Computed properties of CsH2P (Cm)

This crystal was derived from CsH2N (P1) by replacing N by P.

Method
Our DFT code relaxed the cell in r2SCAN, with our DFT code's soft PAW datasets, plane waves to 500 eV, Gaussian smearing of 0.02 eV. That geometry also served for the hybrid HSE06 (VASP). A copy was also relaxed with PBEsol (our DFT code).

Computing times, on virtual CPUs of a shared AMD EPYC server
Method | k-points | One run
r2SCAN (our DFT code) | 7×7×7 | 39 s on 1 CPU
PBEsol (our DFT code) | 7×7×7 | 26 s on 1 CPU
r2SCAN+D3(BJ) (GPAW) | 7×7×7 | not given
HSE06 (VASP) | 4×4×4 | not given
RPA@r2SCAN (VASP) | n/a | not given
One run is the wall time to compute the 4-atom cell from scratch, at fixed geometry with those k-points, plus any analysis of its bands, orbitals and charges, which differs between methods. The RPA's time for a cell covers about twenty starts of its program, on the primitive cell and several k-meshes, which count as one run.

An atom moved by 1.2 Å as the cell relaxed, so its bonds may not be those that it was built with. The cell's proportions changed by 80% as it relaxed. To within 0.02 Å, the relaxed crystal has the higher symmetry Amm2. A machine-learned potential finds that this structure, once disturbed, distorts and gains at least 10 meV per atom. In a test of crystals so near a higher symmetry, about one in twenty had stopped over 1 meV per atom short of its minimum. The formation energy's elemental references include orthorhombic P.

Properties
Property | r2SCAN | HSE06 | PBEsol
Band gap (eV) | 2.03 | 2.65 | 1.47
Formation energy (eV/atom) | −0.382 | n/a | −0.315
Volume per atom (Å³) | 22.52 | n/a | 20.77
Mean static permittivity | 9.3 | n/a | 9.9
Bulk modulus (GPa) | n/a | n/a | 13
Harmonic-mean electron mass (m_e) | 0.891 | n/a | 0.817

In r2SCAN the gap is indirect; the valence edge is mainly P p; the conduction edge is mainly P p and Cs d. The cohesive energies that follow leave out zero-point motion and spin-orbit coupling. Auxiliary-field quantum Monte Carlo (AFQMC, in our DFT code with VASP) gives a cohesive energy of 2.63 ± 0.05 eV/atom at the r2SCAN geometry, while PBEsol gives 2.63, r2SCAN gives 2.57, Hartree-Fock gives 1.64 and the RPA on Hartree-Fock's orbitals gives 2.39.

Stability
At 0 K, r2SCAN finds no imaginary vibration at the zone centre. The RPA's numerical error is about 5 meV per atom in a crystal with a clear gap and 15 in one without, or at times three times that, so it doesn't resolve smaller differences. In RPA@r2SCAN (VASP), at the r2SCAN geometry, this crystal's formation energy from the elements is −0.367 eV/atom.

Structure
{"space_group": "Cm (No. 8)", "abc_angstrom": [5.924, 6.109, 4.978], "angles": [90, 90.02, 90], "sites": [["H", "4b", 0.0285, 0.3313, 0.4923], ["P", "2a", 0.3609, 0, 0.4918], ["Cs", "2a", 0.8694, 0, 0.992]]}

Cs has 8 H at 3.34 to 3.37 Å.